Relaxed structures: Bi

In pure Bi, every Bi atom was replaced by In, Sn or Sb. Each began in the structure of Bi, and the atoms and the lattice relaxed within its symmetry.

Bi (P4/nmm), unstable to distortion according to a learned potential, relaxed in PBEsol (our DFT code):
{"group": "P4/nmm", "origin": 2, "cell": {"a": 4.544, "c": 3.229}, "sites": [["Bi", "2c", 0.25, 0.25, 0.5445]]}

In (I4/mmm), relaxed in PBEsol (our DFT code):
{"group": "I4/mmm", "cell": {"a": 3.893, "c": 3.385}, "sites": [["In", "2a", 0, 0, 0]]}

In (I4/mmm), relaxed in PW91 (GPAW):
{"group": "I4/mmm", "cell": {"a": 3.965, "c": 3.465}, "sites": [["In", "2a", 0, 0, 0]]}

Sn (I4/mmm), relaxed in PW91 (GPAW):
{"group": "I4/mmm", "cell": {"a": 3.931, "c": 3.556}, "sites": [["Sn", "2a", 0, 0, 0]]}

Sb (P4/mmm), unstable to distortion according to a learned potential, relaxed in PW91 (GPAW):
{"group": "P4/mmm", "cell": {"a": 3.108, "c": 3.094}, "sites": [["Sb", "1b", 0, 0, 0.5]]}
